Relaxed structures: Mn2Fe4CdGe

In Mn2Fe4CdGe, every Ge atom was replaced by Si, Sn or Pb. Each began in the structure of Mn2Fe4CdGe, and the atoms and the lattice relaxed within its symmetry.

Mn2Fe4CdPb (R-3m), held on the lattice of Mn2Fe4CdGe, spin-polarized, relaxed in PBE (VASP):
{"group": "R-3m", "cell": {"a": 4.138, "c": 20.535}, "sites": [["Cd", "3b", 0, 0, 0.5], ["Fe", "6c", 0, 0, 0.1264], ["Fe", "6c", 0, 0, 0.3778], ["Mn", "6c", 0, 0, 0.2493], ["Pb", "3a", 0, 0, 0]]}
